C10H10I4N2Pt (C2/m)

C10H10I4N2Pt was modelled from C10H10Cl4N2Pt (C2/m) by replacing Cl by I.

We optimised the atoms and lattice with plane-wave rVV10 in our DFT code, keeping the symmetry. We then ran G0W0@HSE06 (VASP) on the result.

Computing times, on virtual CPUs of a shared AMD EPYC server
Method | k-points | One run
rVV10 (our DFT code) | 4×4×5 | 82 s on 1 CPU
r2SCAN+D3(BJ) (our DFT code) | 4×4×5 | 84 s on 1 CPU
mBEEF (VASP) | 4×4×5 | not given
HISS (our DFT code) | 2×2×3 | 83 s on 2 CPUs
HSE06+D3(BJ) (our DFT code) | 2×2×3 | 2.1 min on 1 CPU
G0W0@HSE06 (VASP) | 2×2×2 | not given
evGW0@r2SCAN (VASP) | 2×2×2 | not given
One run is the wall time to compute the 27-atom cell from scratch, at fixed geometry with those k-points, plus any analysis of its bands, orbitals and charges, which differs between methods. Semilocal runs correct the energies, forces and stresses of HISS (our DFT code) and HSE06+D3(BJ) (our DFT code) for a coarse k-mesh, and a single run's time leaves them out.

The G0W0@HSE06 k-mesh misses a band edge, which was reached by a step of 0.12 eV along the rVV10 bands. Spin-orbit coupling is left out of the properties listed below, though the crystal holds I and Pt. The formation energy's elemental references include diamond-cubic C and the I2 molecule.

{"space_group": "C2/m (No. 12)", "abc_angstrom": [10.587, 13.119, 7.066], "angles": [90, 127.06, 90], "sites": [["H", "8j", 0.0522, 0.1661, 0.1724], ["H", "8j", 0.1946, 0.1585, 0.6092], ["H", "4i", 0.7392, 0, 0.2016], ["C", "4i", 0.0402, 0, 0.1293], ["C", "8j", 0.0811, 0.0919, 0.2574], ["C", "8j", 0.1604, 0.0902, 0.5006], ["N", "4i", 0.1972, 0, 0.6149], ["I", "8j", 0.3858, 0.1444, 0.1704], ["Pt", "2d", 0, 0.5, 0.5]]}

At 0 K, r2SCAN+D3(BJ) in our DFT code finds almost no stiffness against one strain.

Method | Band gap (eV) | Formation energy (eV/atom) | Volume per atom (Å³)
rVV10 | 0.35 | −0.207 | 14.50
G0W0@HSE06 | 2.45 | n/a | n/a

In rVV10 the gap is nearly direct; the valence edge is mainly I p and Pt d; the conduction edge is mainly C p and N p. The self-consistent evGW0@r2SCAN in the program VASP gives a band gap of 2.36 eV.